CoTi3Cu4 (P4mm)

CoTi3Cu4 was built from CoNi3Cu4 (P4mm; itself made from PtNi3 by substitution) by replacing Ni by Ti.

Method
VASP relaxed the cell in r2SCAN, with PBE PAW potentials (Ti_sv, Co, Cu), a 500 eV cutoff, Gaussian smearing of 0.1 eV. That geometry also served for the hybrid HSE06 (VASP) and PBEsol+SOC (VASP). A copy was also relaxed with PBEsol (VASP).

Computing times, on virtual CPUs of a shared Intel Xeon server
Method | k-points | One run
r2SCAN (VASP) | 10×10×5 | 3.1 min on 8 CPUs
PBEsol (VASP) | 10×10×5 | 2.6 min on 2 CPUs
PBEsol+SOC (VASP) | 10×10×5 | 5.1 min on 8 CPUs
revTPSS (VASP) | 10×10×5 | 5.9 min on 4 CPUs
OFR2 (VASP) | 10×10×5 | 2.2 min on 6 CPUs
HSE06 (VASP) | 8×8×4 | 38 min on 16 CPUs
One run is the wall time to compute the 8-atom cell from scratch, at fixed geometry with those k-points, plus any analysis of its bands, orbitals and charges, which differs between methods. HSE06 (VASP) takes its exact exchange from every second k-point along each axis.

The properties listed below are for a state with no moment on Co. Optical values are for the mean permittivity over polarisations, from direct transitions, broadened by 0.1 eV or more, and lack excitons, local fields and phonons. They have a k-mesh of their own (18×18×10), which can leave them a few per cent off. Free electrons have Gaussian fillings of 0.2 eV here, and an assumed damping of 0.1 eV. In tests on known metals, the reflectance of orange or red light was typically 5 points off, but up to 30 in coloured ones such as copper and gold. In tests on known crystals, the index and extinction at 193 nm were typically 0.1 off, and at times 0.6. HSE06 tends to make a metal's bands too wide and its moments too large, so a GGA is often nearer to measurement. The density of states is a broadened average over interpolated bands, and can be 20% or more from the value at the Fermi level itself.

Structure
The crystal is tetragonal (P4mm). Its primitive cell in POSCAR format:
CoTi3Cu4
1.0
3.6612 0 0
0 3.6612 0
0 0 7.8135
Co Ti Cu
1 3 4
Direct
0 0 0.9822
0 0.5 0.2599
0.5 0.5 0.9787
0.5 0 0.2599
0 0.5 0.7418
0.5 0.5 0.5167
0.5 0 0.7418
0 0 0.5188

Properties
Formation energy (eV/atom): r2SCAN gives −0.010, PBEsol gives −0.061
Volume per atom (Å³): r2SCAN gives 13.09, PBEsol gives 12.80
Reflectance at 589 nm (%): r2SCAN gives 60.9, PBEsol gives 62.4
Refractive index at 589 nm: r2SCAN gives 2.67, PBEsol gives 2.70
Extinction coefficient at 193 nm: r2SCAN gives 1.94, PBEsol gives 1.99
Density of states at E_F (states/eV per atom): r2SCAN gives 0.95, HSE06 gives 0.50, PBEsol gives 1.03, PBEsol+SOC gives 1.06

It has no band gap in r2SCAN. It has none in HSE06 either. The force field EAM has no result, as it relaxes the crystal to another structure.

Stability
At 0 K, the machine-learned potential MACE-MPA-0 finds a vibration that is very soft or unstable.